Relaxed structures: LaLuNi2O6

In LaLuNi2O6, the spins of the Ni atoms were started parallel, alternating in sign from one plane of Ni to the next, or absent. Indices refer to the conventional cell of the ordered crystal (Imm2). The atoms, the lattice and the sizes of the moments relaxed in each state.

LaLuNi2O6 (Imm2), spins ferromagnetic, relaxed in PBE (CP2K) (doubtful):
{"group": "Imm2", "cell": {"a": 5.369, "b": 7.689, "c": 5.419}, "sites": [["La", "2b", 0, 0.5, 0.2449], ["Lu", "2a", 0, 0, 0.2748], ["Ni", "4d", 0, 0.2494, 0.7513], ["O", "2a", 0, 0, 0.8631], ["O", "2b", 0, 0.5, 0.6759], ["O", "8e", 0.2354, 0.195, 0.4847]]}

LaLuNi2O6 (started in Imm2), spins alternating (110) planes, relaxed in PBEsol (VASP):
{"group": "Cm", "cell": {"a": 9.217, "b": 5.267, "c": 5.329, "beta": 125.32}, "sites": [["La", "2a", 0, 0.5, 0.253], ["Lu", "2a", 0.5, 0.5, 0.7284], ["Ni", "2a", 0.2489, 0, 0.4976], ["Ni", "2a", 0.2512, 0.5, 0.9999], ["O", "2a", 0.0001, 0.5, 0.816], ["O", "2a", 0.4999, 0.5, 0.1456], ["O", "4b", 0.2001, 0.2355, 0.7149], ["O", "4b", 0.2999, 0.2645, 0.3148]]}

LaLuNi2O6 (started in Imm2), spins alternating (110) planes, relaxed in PBE (CP2K):
{"group": "Cm", "cell": {"a": 9.39, "b": 5.354, "c": 5.395, "beta": 125.03}, "sites": [["La", "2a", 0.4999, 0, 0.7455], ["Lu", "2a", 0.0001, 0, 0.2743], ["Ni", "2a", 0.2492, 0, 0.0001], ["Ni", "2a", 0.2508, 0.5, 0.5016], ["O", "2a", 0.0002, 0, 0.8591], ["O", "2a", 0.4998, 0, 0.1807], ["O", "4b", 0.197, 0.2353, 0.6817], ["O", "4b", 0.303, 0.2647, 0.2877]]}

LaLuNi2O6 (Imm2), no spin, relaxed in PBEsol (VASP):
{"group": "Imm2", "cell": {"a": 5.267, "b": 7.521, "c": 5.33}, "sites": [["La", "2b", 0, 0.5, 0.247], ["Lu", "2a", 0, 0, 0.2716], ["Ni", "4d", 0, 0.2488, 0.7512], ["O", "2a", 0, 0, 0.8543], ["O", "2b", 0, 0.5, 0.6841], ["O", "8e", 0.2355, 0.2001, 0.4851]]}

LaLuNi2O6 (Imm2), no spin, relaxed in PBE (CP2K):
{"group": "Imm2", "cell": {"a": 5.355, "b": 7.688, "c": 5.396}, "sites": [["La", "2b", 0, 0.5, 0.2455], ["Lu", "2a", 0, 0, 0.2743], ["Ni", "4d", 0, 0.2492, 0.7509], ["O", "2a", 0, 0, 0.859], ["O", "2b", 0, 0.5, 0.6808], ["O", "8e", 0.2353, 0.197, 0.4847]]}
